Relaxed structures: Sr2Au6Ge3

In Sr2Au6Ge3, one Au atom in 18 (3-fold site) was replaced by Zn, Ag or In. All runs used one cell of 33 atoms, in which the atoms and the lattice relaxed.

Sr2Au6Ge3 (P31m), relaxed in r2SCAN:
{"group": "P31m", "cell": {"a": 7.828, "c": 4.525}, "sites": [["Au", "3c", 0, 0.3208, 0.4998], ["Au", "3c", 0, 0.7923, 0.9997], ["Ge", "3c", 0, 0.647, 0.4999], ["Sr", "2b", "1/3", "2/3", 0.0008]]}

Sr2Au6Ge3 (P31m), relaxed in PBEsol:
{"group": "P31m", "cell": {"a": 7.762, "c": 4.441}, "sites": [["Au", "3c", 0, 0.2066, 0.0002], ["Au", "3c", 0, 0.6878, 0.5], ["Ge", "3c", 0, 0.3612, 0.5001], ["Sr", "2b", "1/3", "2/3", 0.9995]]}

Sr2Au6Ge3 (P31m), relaxed in HSE06:
{"group": "P31m", "cell": {"a": 7.851, "c": 4.516}, "sites": [["Au", "3c", 0, 0.3177, 0.5], ["Au", "3c", 0, 0.7922, 0.9996], ["Ge", "3c", 0, 0.6451, 0.4998], ["Sr", "2b", "1/3", "2/3", 0.001]]}

Sr2Au6Ge3 (P31m), relaxed in HSE12s:
{"group": "P31m", "cell": {"a": 7.855, "c": 4.521}, "sites": [["Au", "3c", 0, 0.3183, 0.5], ["Au", "3c", 0, 0.7917, 0.9996], ["Ge", "3c", 0, 0.6458, 0.4998], ["Sr", "2b", "1/3", "2/3", 0.001]]}

Zn substituting for Au (3-fold site) in Sr2Au6Ge3 (P31m), 1 in 18, relaxed in r2SCAN:
33
Lattice="-7.8588 -0.0438 -4.5315 3.9673 6.784 -4.5315 3.8793 -6.7191 -4.5103" pbc="T T T"
Au -1.31 -2.241 -11.312
Au 2.596 0.015 -11.312
Zn -1.09 1.887 -11.312
Au -1.7 0.184 -9.121
Au 0.691 1.564 -9.121
Au -3.108 5.383 -9.127
Au -3.244 -5.269 -8.981
Sr -3.916 -2.223 -9.047
Au 0.751 -1.301 -9.011
Au 6.185 0.175 -8.981
Sr 3.884 2.28 -9.047
Au 2.631 -4.557 -6.762
Ge -2.433 -4.366 -6.794
Ge 1.354 -2.345 -6.751
Au -1.256 -2.123 -6.78
Au -5.323 -0.11 -6.777
Ge 4.997 -0.076 -6.794
Ge -2.76 0.017 -6.819
Au 2.467 0.026 -6.78
Au -1.291 2.237 -6.84
Ge 1.365 2.399 -6.819
Ge -2.573 4.456 -6.8
Au 2.757 4.555 -6.777
Au -1.611 -0.013 -4.551
Au 0.817 1.388 -4.551
Sr -3.948 -2.189 -4.509
Sr -3.889 2.246 -4.543
Sr 3.869 2.325 -4.509
Sr -0.001 4.491 -4.543
Au 0.833 -1.443 -4.433
Ge 1.464 -2.535 -2.233
Ge -2.692 -0.061 -2.248
Ge 1.399 2.3 -2.248

Zn substituting for Au (3-fold site) in Sr2Au6Ge3 (P31m), 1 in 18, relaxed in PBEsol:
33
Lattice="-7.7847 -0.0448 -4.4388 3.9312 6.7193 -4.4388 3.8526 -6.6729 -4.4373" pbc="T T T"
Au -1.253 -2.152 -11.1
Au 2.49 0.009 -11.1
Zn -1.065 1.844 -11.089
Sr -3.88 -2.226 -8.871
Au 0.762 -1.32 -8.865
Au -1.649 0.107 -8.933
Au 0.731 1.482 -8.933
Sr 3.867 2.248 -8.871
Au -3.072 5.321 -8.939
Au -3.176 -5.275 -8.815
Au 6.157 0.113 -8.815
Ge -2.4 -4.266 -6.66
Au -1.206 -2.049 -6.663
Ge 4.894 -0.055 -6.66
Ge -2.799 0.019 -6.679
Au 2.378 0.02 -6.663
Au -1.233 2.135 -6.694
Ge 1.383 2.434 -6.679
Ge -2.5 4.33 -6.671
Au 2.65 -4.59 -6.645
Ge 1.382 -2.394 -6.64
Au -5.342 -0.091 -6.644
Au 2.75 4.581 -6.644
Au -1.587 -0.014 -4.452
Au 0.806 1.367 -4.452
Sr -3.902 -2.19 -4.431
Au 0.821 -1.422 -4.374
Sr -3.861 2.222 -4.448
Sr 3.847 2.284 -4.431
Sr 0.006 4.455 -4.448
Ge 1.469 -2.544 -2.203
Ge -2.749 -0.042 -2.203
Ge 1.411 2.359 -2.203

Zn substituting for Au (3-fold site) in Sr2Au6Ge3 (P31m), 1 in 18, relaxed in HSE06:
33
Lattice="-7.8766 -0.04 -4.5246 3.973 6.8013 -4.5246 3.8949 -6.7462 -4.5095" pbc="T T T"
Au -1.291 -2.22 -11.301
Au 2.568 0.008 -11.301
Zn -1.087 1.883 -11.299
Au -1.7 0.157 -9.103
Au 0.714 1.551 -9.103
Au -3.117 5.398 -9.104
Au -3.232 -5.291 -8.978
Sr -3.926 -2.238 -9.033
Au 0.761 -1.317 -9.008
Au 6.198 0.154 -8.978
Sr 3.901 2.281 -9.033
Au 2.659 -4.605 -6.753
Ge -2.426 -4.366 -6.785
Ge 1.372 -2.377 -6.751
Au -1.242 -2.108 -6.769
Au -5.364 -0.096 -6.773
Ge 4.994 -0.082 -6.785
Ge -2.785 0.017 -6.807
Au 2.447 0.022 -6.769
Au -1.276 2.21 -6.834
Ge 1.378 2.421 -6.807
Ge -2.565 4.442 -6.79
Au 2.765 4.597 -6.773
Sr -3.954 -2.205 -4.511
Au -1.62 -0.008 -4.542
Au 0.817 1.399 -4.542
Sr -3.9 2.253 -4.536
Sr 3.887 2.322 -4.511
Sr -0.001 4.504 -4.536
Au 0.834 -1.444 -4.447
Ge 1.461 -2.53 -2.235
Ge -2.726 -0.059 -2.248
Ge 1.414 2.331 -2.248

Zn substituting for Au (3-fold site) in Sr2Au6Ge3 (P31m), 1 in 18, relaxed in HSE12s:
33
Lattice="-7.8766 -0.0375 -4.5319 3.9707 6.8026 -4.5319 3.8989 -6.7531 -4.5198" pbc="T T T"
Au -1.289 -2.224 -11.323
Au 2.57 0.004 -11.323
Zn -1.091 1.89 -11.315
Sr -3.926 -2.24 -9.052
Au -1.701 0.149 -9.111
Au 0.721 1.548 -9.111
Sr 3.903 2.28 -9.052
Au -3.114 5.394 -9.116
Au -3.223 -5.294 -9
Au 0.767 -1.328 -9.03
Au 6.196 0.144 -9
Au 2.657 -4.602 -6.764
Ge -2.435 -4.377 -6.796
Ge 1.37 -2.373 -6.769
Au -1.247 -2.118 -6.785
Au -5.362 -0.092 -6.786
Ge 5.008 -0.08 -6.796
Ge -2.781 0.015 -6.816
Au 2.458 0.021 -6.785
Au -1.275 2.209 -6.841
Ge 1.377 2.416 -6.816
Ge -2.565 4.443 -6.801
Au 2.761 4.597 -6.786
Sr -3.952 -2.208 -4.518
Au 0.835 -1.446 -4.461
Au -1.626 -0.008 -4.549
Au 0.82 1.404 -4.549
Sr -3.904 2.255 -4.541
Sr 3.888 2.319 -4.518
Sr -0.001 4.508 -4.541
Ge -2.723 -0.056 -2.253
Ge 1.41 2.33 -2.253
Ge 1.457 -2.523 -2.242

Ag substituting for Au (3-fold site) in Sr2Au6Ge3 (P31m), 1 in 18, relaxed in r2SCAN:
33
Lattice="-7.8466 -0.028 -4.5104 3.9475 6.7814 -4.5104 3.908 -6.7689 -4.526" pbc="T T T"
Au -1.266 -2.219 -11.296
Au 2.554 -0.013 -11.296
Ag -1.168 2.023 -11.276
Au -3.099 5.367 -9.059
Au -3.141 -5.359 -8.999
Sr -3.917 -2.27 -9.02
Au 0.796 -1.378 -9.041
Au -1.645 0.037 -9.05
Au 6.212 0.041 -8.999
Au 0.79 1.444 -9.05
Sr 3.925 2.257 -9.02
Au 2.66 -4.608 -6.766
Ge -2.454 -4.382 -6.772
Ge 1.383 -2.395 -6.78
Au -1.242 -2.15 -6.78
Ge 5.022 -0.066 -6.772
Au -5.332 -0.049 -6.769
Ge -2.771 0 -6.778
Au 2.484 0.001 -6.78
Au -1.259 2.18 -6.791
Ge 1.385 2.4 -6.778
Ge -2.537 4.394 -6.78
Au 2.709 4.593 -6.769
Sr -3.928 -2.243 -4.508
Au 0.821 -1.423 -4.506
Au -1.62 -0.014 -4.519
Au 0.822 1.396 -4.519
Sr -3.9 2.251 -4.519
Sr 3.906 2.28 -4.508
Sr 0.001 4.503 -4.519
Ge 1.411 -2.444 -2.263
Ge -2.745 -0.017 -2.245
Ge 1.388 2.369 -2.245

Ag substituting for Au (3-fold site) in Sr2Au6Ge3 (P31m), 1 in 18, relaxed in PBEsol:
33
Lattice="-7.7779 -0.021 -4.4304 3.9072 6.7254 -4.4304 3.8748 -6.7113 -4.4373" pbc="T T T"
Au -1.222 -2.123 -11.086
Au 2.449 -0.003 -11.086
Ag -1.146 1.984 -11.072
Sr -3.887 -2.247 -8.856
Au 0.789 -1.367 -8.872
Au -1.619 0.02 -8.88
Au 0.793 1.412 -8.88
Sr 3.889 2.243 -8.856
Au -3.077 5.329 -8.883
Au -3.108 -5.326 -8.844
Au 6.166 0.029 -8.844
Ge 1.4 -2.425 -6.651
Au -1.204 -2.076 -6.654
Ge -2.815 0.005 -6.654
Au 2.4 0.005 -6.654
Au -1.213 2.101 -6.666
Ge 1.403 2.441 -6.654
Ge -2.481 4.297 -6.655
Au 2.669 -4.622 -6.641
Ge -2.427 -4.286 -6.648
Au -5.357 -0.034 -6.643
Ge 4.925 -0.041 -6.648
Au 2.708 4.622 -6.643
Sr -3.891 -2.226 -4.43
Au 0.807 -1.397 -4.419
Au -1.601 -0.006 -4.437
Au 0.806 1.383 -4.437
Sr -3.873 2.236 -4.437
Sr 3.874 2.257 -4.43
Sr 0 4.472 -4.437
Ge 1.425 -2.467 -2.216
Ge -2.795 -0.01 -2.211
Ge 1.406 2.415 -2.211

Ag substituting for Au (3-fold site) in Sr2Au6Ge3 (P31m), 1 in 18, relaxed in HSE06:
33
Lattice="-7.8699 -0.0228 -4.5054 3.9547 6.8041 -4.5054 3.9226 -6.7941 -4.5182" pbc="T T T"
Au -1.255 -2.197 -11.278
Au 2.53 -0.012 -11.278
Ag -1.172 2.03 -11.263
Au -3.14 -5.376 -8.995
Sr -3.932 -2.278 -9.004
Au 0.802 -1.388 -9.026
Au -1.65 0.022 -9.036
Au 6.226 0.032 -8.995
Au 0.806 1.441 -9.036
Sr 3.938 2.266 -9.004
Au -3.111 5.389 -9.037
Au 2.683 -4.647 -6.756
Ge -2.455 -4.386 -6.763
Ge 1.397 -2.419 -6.771
Au -1.234 -2.14 -6.77
Ge 5.026 -0.067 -6.763
Au -5.372 -0.036 -6.759
Ge -2.793 0.003 -6.769
Au 2.471 -0.001 -6.77
Au -1.25 2.165 -6.784
Ge 1.394 2.42 -6.769
Ge -2.537 4.394 -6.768
Au 2.717 4.634 -6.759
Sr -3.939 -2.253 -4.504
Au 0.821 -1.422 -4.506
Au -1.629 -0.009 -4.513
Au 0.822 1.407 -4.513
Sr -3.913 2.26 -4.514
Sr 3.921 2.284 -4.504
Sr -0.001 4.519 -4.514
Ge 1.41 -2.442 -2.259
Ge -2.775 -0.013 -2.247
Ge 1.399 2.397 -2.247

Ag substituting for Au (3-fold site) in Sr2Au6Ge3 (P31m), 1 in 18, relaxed in HSE12s:
33
Lattice="-7.8746 -0.0219 -4.5101 3.9562 6.8087 -4.5101 3.9254 -6.7991 -4.5225" pbc="T T T"
Au -1.257 -2.202 -11.289
Au 2.535 -0.013 -11.289
Ag -1.175 2.034 -11.274
Au -3.14 -5.375 -9.004
Sr -3.935 -2.279 -9.012
Au 0.804 -1.392 -9.035
Au -1.655 0.022 -9.046
Au 6.225 0.031 -9.004
Au 0.808 1.445 -9.046
Sr 3.941 2.268 -9.012
Au -3.113 5.392 -9.044
Au 2.683 -4.647 -6.762
Ge -2.454 -4.394 -6.77
Ge 1.396 -2.418 -6.778
Au -1.236 -2.145 -6.775
Ge 5.032 -0.071 -6.77
Au -5.37 -0.033 -6.767
Ge -2.789 0.003 -6.776
Au 2.475 -0.002 -6.775
Au -1.253 2.17 -6.793
Ge 1.392 2.417 -6.776
Ge -2.541 4.401 -6.775
Au 2.714 4.634 -6.767
Sr -3.941 -2.254 -4.509
Au 0.823 -1.425 -4.512
Au -1.634 -0.007 -4.518
Au 0.824 1.412 -4.518
Sr -3.915 2.263 -4.519
Sr 3.923 2.286 -4.509
Sr -0.002 4.522 -4.519
Ge 1.406 -2.435 -2.26
Ge -2.773 -0.013 -2.249
Ge 1.397 2.395 -2.249

In substituting for Au (3-fold site) in Sr2Au6Ge3 (P31m), 1 in 18, relaxed in r2SCAN:
33
Lattice="-7.963 0.019 -4.6778 3.9651 6.9056 -4.6778 3.8203 -6.6169 -4.3695" pbc="T T T"
In -1.26 2.183 -11.539
Au -1.449 -2.076 -11.381
Au 2.523 0.217 -11.381
Au -1.837 0.368 -9.331
Au 0.6 1.775 -9.331
Sr -4.079 -2.035 -9.162
Sr 3.802 2.515 -9.162
Au -3.386 -5.072 -9.097
Au 6.085 0.396 -9.097
Au -3.227 5.59 -9.112
Au 0.622 -1.078 -8.887
Ge -2.803 0.129 -6.993
Au -1.373 2.378 -7.027
Ge 1.289 2.492 -6.993
Ge -2.428 -4.287 -6.872
Au -5.364 0.036 -6.871
Ge 4.927 -0.041 -6.872
Au 2.651 4.663 -6.871
Au -1.347 -2.018 -6.805
Au 2.421 0.157 -6.805
Ge -2.659 4.605 -6.843
Au 2.546 -4.409 -6.746
Ge 1.268 -2.196 -6.659
Au -1.684 0.104 -4.696
Au 0.752 1.51 -4.696
Sr -3.929 2.35 -4.732
Sr -0.07 4.577 -4.732
Sr -4.029 -2.095 -4.576
Sr 3.828 2.442 -4.576
Au 0.763 -1.321 -4.323
Ge -2.698 -0.034 -2.368
Ge 1.378 2.32 -2.368
Ge 1.325 -2.295 -2.052

In substituting for Au (3-fold site) in Sr2Au6Ge3 (P31m), 1 in 18, relaxed in PBEsol:
33
Lattice="-7.8281 -0.0551 -4.4557 3.9618 6.7518 -4.4557 3.866 -6.6961 -4.455" pbc="T T T"
Au -1.251 -2.193 -11.146
Au 2.525 -0.014 -11.146
In -1.089 1.886 -11.128
Au -1.666 0.076 -8.961
Au 0.767 1.481 -8.961
Au -3.18 -5.289 -8.861
Sr -3.917 -2.237 -8.881
Au 0.767 -1.328 -8.902
Au 6.17 0.11 -8.861
Sr 3.896 2.273 -8.881
Au -3.096 5.363 -8.913
Au 2.662 -4.611 -6.66
Ge -2.294 -4.302 -6.689
Ge 1.398 -2.422 -6.693
Au -1.199 -2.048 -6.689
Ge 4.873 -0.164 -6.689
Au -5.337 -0.063 -6.663
Ge -2.792 0.014 -6.696
Au 2.373 0.014 -6.689
Au -1.238 2.144 -6.744
Ge 1.384 2.425 -6.696
Ge -2.505 4.338 -6.682
Au 2.723 4.591 -6.663
Au 0.819 -1.418 -4.451
Au -1.591 -0.013 -4.458
Au 0.806 1.371 -4.458
Sr -3.856 2.227 -4.492
Sr -0.001 4.452 -4.492
Sr -3.92 -2.192 -4.446
Sr 3.858 2.299 -4.446
Ge 1.384 -2.396 -2.204
Ge -2.763 -0.041 -2.216
Ge 1.417 2.372 -2.216

In substituting for Au (3-fold site) in Sr2Au6Ge3 (P31m), 1 in 18, relaxed in HSE06:
33
Lattice="-7.933 -0.0217 -4.5906 3.9853 6.8594 -4.5906 3.8846 -6.7284 -4.48" pbc="T T T"
Au -1.337 -2.196 -11.369
Au 2.57 0.06 -11.369
In -1.165 2.018 -11.42
Au -1.768 0.226 -9.21
Au 0.688 1.644 -9.21
Au -3.287 -5.215 -9.055
Sr -3.991 -2.174 -9.093
Au 6.16 0.239 -9.055
Sr 3.878 2.369 -9.093
Au -3.169 5.488 -9.105
Au 0.721 -1.249 -8.996
Ge -2.784 0.043 -6.889
Au -1.31 2.269 -6.932
Ge 1.355 2.432 -6.889
Au 2.639 -4.571 -6.767
Ge -2.359 -4.366 -6.842
Ge 1.356 -2.349 -6.764
Au -1.265 -2.081 -6.797
Ge 4.961 -0.14 -6.842
Au -5.361 -0.037 -6.826
Au 2.434 0.055 -6.797
Ge -2.603 4.509 -6.82
Au 2.713 4.624 -6.826
Au -1.652 0.034 -4.602
Au 0.797 1.447 -4.602
Sr -3.906 2.29 -4.634
Sr -0.03 4.528 -4.634
Sr -3.992 -2.166 -4.542
Au 0.817 -1.416 -4.462
Sr 3.872 2.374 -4.542
Ge -2.724 -0.056 -2.297
Ge 1.411 2.331 -2.297
Ge 1.372 -2.376 -2.183

In substituting for Au (3-fold site) in Sr2Au6Ge3 (P31m), 1 in 18, relaxed in HSE12s:
33
Lattice="-7.9223 -0.0339 -4.5774 3.9905 6.844 -4.5774 3.896 -6.7481 -4.5131" pbc="T T T"
Au -1.314 -2.234 -11.386
Au 2.592 0.021 -11.386
In -1.145 1.983 -11.407
Au -1.751 0.193 -9.194
Au 0.708 1.613 -9.194
Au -3.266 -5.244 -9.061
Sr -3.972 -2.205 -9.097
Au 6.175 0.207 -9.061
Sr 3.895 2.337 -9.097
Au -3.15 5.455 -9.113
Au 0.745 -1.29 -9.04
Ge -2.769 0.02 -6.874
Au -1.298 2.248 -6.918
Ge 1.367 2.408 -6.874
Au 2.652 -4.593 -6.783
Ge -2.351 -4.392 -6.846
Ge 1.369 -2.371 -6.799
Au -1.253 -2.105 -6.813
Ge 4.979 -0.16 -6.846
Au -5.349 -0.059 -6.825
Au 2.449 0.032 -6.813
Ge -2.59 4.487 -6.822
Au 2.725 4.603 -6.825
Au -1.645 0.016 -4.586
Au 0.808 1.433 -4.586
Sr -3.899 2.273 -4.617
Sr -0.019 4.513 -4.617
Sr -3.981 -2.182 -4.539
Au 0.828 -1.435 -4.501
Sr 3.88 2.356 -4.539
Ge -2.719 -0.063 -2.283
Ge 1.414 2.323 -2.283
Ge 1.378 -2.387 -2.215
